Relaxed structures: SiO2

In SiO2, one Si atom in 9 was replaced by C, Al or Ga. All runs used one cell of 27 atoms, in which the atoms and the lattice relaxed.

C substituting for Si in SiO2 (R32), 1 in 9, relaxed in PBE (VASP):
27
Lattice="0 0.0183 -7.6574 3.8623 -6.9476 0.0162 -3.8623 -6.9476 0.0162" pbc="T T T"
O 2.356 -4.723 -7.273
Si 1.641 -9.106 -6.553
O 0.739 -10.462 -6.356
O 0.65 -7.815 -6.399
Si -0.983 -7.694 -6.296
O -1.597 -9.209 -6.234
Si -0.872 -10.674 -6.145
O -1.027 -2.061 -5.474
O -1.345 -6.83 -4.948
O -1.138 -11.357 -4.699
Si -0.676 -1.431 -4.025
O -2.918 -8.11 -3.874
C -2.16 -6.938 -3.813
O 2.439 -6.938 -3.813
O -2.918 -5.767 -3.751
Si -0.676 -12.446 -3.6
O -1.138 -2.52 -2.926
O -1.345 -7.047 -2.678
O -1.027 -11.816 -2.151
Si -0.872 -3.202 -1.48
O -1.597 -4.668 -1.391
Si -0.983 -6.183 -1.329
O 0.739 -3.415 -1.269
O 0.65 -6.062 -1.226
Si 1.641 -4.771 -1.072
O 2.356 -9.154 -0.352
O -1.524 -6.948 0.016

Al substituting for Si in SiO2 (R32), 1 in 9, spin-polarized, relaxed in PBE (VASP):
27
Lattice="0 -0.0115 -7.9377 4.1126 -6.9509 -0.0101 -4.1126 -6.9509 -0.0101" pbc="T T T"
O -1.329 -2.384 -7.844
Si -0.857 -10.792 -6.686
O 0.776 -10.639 -6.667
O 0.807 -7.985 -6.674
O -1.505 -9.286 -6.646
Si 1.752 -9.324 -6.597
Si -0.823 -7.794 -6.636
O -1.293 -6.941 -5.356
O 2.754 -4.702 -5.394
O 2.592 -9.321 -5.207
Si 3.186 -8.46 -3.952
Al -2.364 -6.957 -3.979
O 2.519 -6.957 -3.979
Si 3.186 -5.454 -4.006
O 0.689 -1.411 -4.025
O 0.689 -12.503 -3.933
O 2.592 -4.593 -2.75
O 2.754 -9.211 -2.564
O -1.293 -6.973 -2.602
Si 1.752 -4.589 -1.361
Si -0.823 -6.119 -1.322
O 0.807 -5.929 -1.284
O -1.505 -4.627 -1.312
O 0.776 -3.274 -1.29
Si -0.857 -3.122 -1.272
O -1.329 -11.529 -0.114
O -1.316 -6.951 -0.01

Ga substituting for Si in SiO2 (R32), 1 in 9, spin-polarized, relaxed in PBE (VASP):
27
Lattice="0 0.0203 -7.9231 4.1786 -6.9231 0.018 -4.1786 -6.9231 0.018" pbc="T T T"
O -1.406 -2.375 -7.855
O 0.82 -7.918 -6.658
Si -0.883 -10.701 -6.599
O 0.752 -10.572 -6.636
Si 1.748 -9.27 -6.577
Si -0.804 -7.706 -6.581
O -1.507 -9.185 -6.523
O -1.355 -11.57 -5.314
O -1.216 -6.769 -5.331
O 2.589 -9.268 -5.19
O 0.679 -1.474 -4.109
Si 3.239 -8.43 -3.949
Ga -2.42 -6.913 -3.944
O 2.613 -6.913 -3.944
Si 3.239 -5.396 -3.938
O 0.679 -12.352 -3.778
O 2.589 -4.558 -2.697
O -1.216 -7.057 -2.556
O -1.355 -2.255 -2.573
O -1.507 -4.641 -1.364
Si -0.804 -6.12 -1.306
Si 1.748 -4.556 -1.31
O 0.752 -3.254 -1.251
Si -0.883 -3.124 -1.288
O 0.82 -5.908 -1.229
O -1.406 -11.451 -0.032
O -1.325 -6.923 0.018
